Crystal record: Mn4Te3Se (Pm-3m)

Mn4Te3Se was derived from CaSe (Fm-3m) by replacing 75% of the Se by Te in an ordered pattern, then replacing Ca by Mn.

How was it computed?
PBEsol: plane-wave DFT (GPAW), gave the structure
SevenNet-l3i5: machine-learned potential, relaxed for itself
PBE: plane-wave DFT (VASP), relaxed for itself

Computing times, on virtual CPUs of a shared server
Method | k-points | One run
PBEsol (GPAW) | 6×6×6 | 2.4 min on 2 CPUs
PBE (VASP) | 6×6×6 | not given
SevenNet-l3i5 | n/a | under 1 s on 1 CPU
One run is the wall time to compute the 8-atom cell from scratch, at fixed geometry with those k-points, plus any analysis of its bands, orbitals and charges, which differs between methods.

The formation energy's elemental references include antiferromagnetic fcc Mn. Bulk Mn4Te3Se was computed with parallel spins. At its relaxed geometry under PBEsol, one antiparallel start ends about 55 meV per magnetic atom lower, so the moment, gap and stability given are not the ground state's.

Where are the atoms?
data_Mn4Te3Se
_symmetry_space_group_name_H-M 'Pm-3m'
_symmetry_Int_Tables_number 221
_cell_length_a 5.537
_cell_length_b 5.537
_cell_length_c 5.537
_cell_angle_alpha 90
_cell_angle_beta 90
_cell_angle_gamma 90
loop_
_atom_site_label
_atom_site_fract_x
_atom_site_fract_y
_atom_site_fract_z
Mn1 0 0 0.5
Mn2 0.5 0.5 0.5
Te1 0 0.5 0.5
Se1 0 0 0

What does the calculation predict?
Property | PBEsol | SevenNet-l3i5 | PBE
Formation energy (eV/atom) | 0.051 | −0.130 | −0.094
Spin moment per atom (μB) | 2.20 | n/a | 2.26
Volume per atom (Å³) | 21.22 | 23.00 | 22.66
Bulk modulus (GPa) | n/a | 36 | n/a

It has no band gap in PBEsol, and the states at the Fermi level are mainly Mn d. In VASP, PBEsol gives a formation energy of 0.010 eV/atom. Local-orbital LDA in the program SIESTA disagrees on the formation energy, giving 0.322 eV/atom.

What is known of its stability?
At 0 K, SevenNet-l3i5 finds a vibration that is very soft or unstable. In PBEsol it is unstable against its elements.